Relaxed structures: Al2S3

The crystal structure of Al2S3 was changed from I41md to R-3 or C2/m. The composition was held, and the atoms and the lattice relaxed within each structure's symmetry.

Al2S3 (I41md), relaxed in r2SCAN-L (VASP):
{"group": "I4_1md", "cell": {"a": 6.701, "c": 10.505}, "sites": [["Al", "8b", 0, 0.2296, 0.7499], ["S", "4a", 0, 0, 0.382], ["S", "8b", 0, 0.2511, 0.965]]}

Al2S3 (R-3), relaxed in r2SCAN-L (VASP):
{"group": "R-3", "cell": {"a": 5.981, "c": 16.906}, "sites": [["Al", "3a", 0, 0, 0], ["Al", "3b", 0, 0, 0.5], ["Al", "6c", 0, 0, 0.18], ["S", "18f", 0.0107, 0.3224, 0.0881]]}

Al2S3 (C2/m), relaxed in r2SCAN (VASP):
{"group": "C2/m", "cell": {"a": 15.34, "b": 3.603, "c": 6.976, "beta": 102.96}, "sites": [["Al", "4i", 0.0874, 0, 0.2994], ["Al", "4i", 0.161, 0.5, 0.8172], ["S", "4i", 0.0002, 0.5, 0.2461], ["S", "4i", 0.1727, 0, 0.0652], ["S", "4i", 0.1734, 0, 0.6054]]}

Al2S3 (C2/m), relaxed in PBEsol (VASP):
{"group": "C2/m", "cell": {"a": 15.258, "b": 3.595, "c": 6.955, "beta": 102.93}, "sites": [["Al", "4i", 0.0879, 0, 0.3017], ["Al", "4i", 0.1619, 0.5, 0.8173], ["S", "4i", 0.0006, 0.5, 0.7537], ["S", "4i", 0.1724, 0, 0.0637], ["S", "4i", 0.1773, 0, 0.6063]]}

Al2S3 (C2/m), relaxed in LDA (GPAW):
{"group": "C2/m", "cell": {"a": 15.114, "b": 3.572, "c": 6.906, "beta": 102.94}, "sites": [["Al", "4i", 0.0882, 0, 0.3019], ["Al", "4i", 0.1622, 0.5, 0.817], ["S", "4i", 0.0008, 0.5, 0.7533], ["S", "4i", 0.1721, 0, 0.063], ["S", "4i", 0.1783, 0, 0.6062]]}

Al2S3 (C2/m), relaxed in r2SCAN-L (VASP):
{"group": "C2/m", "cell": {"a": 15.271, "b": 3.594, "c": 6.954, "beta": 102.98}, "sites": [["Al", "4i", 0.0878, 0, 0.2991], ["Al", "4i", 0.1609, 0.5, 0.8155], ["S", "4i", 0.0003, 0.5, 0.2464], ["S", "4i", 0.1726, 0, 0.0643], ["S", "4i", 0.1743, 0, 0.6049]]}
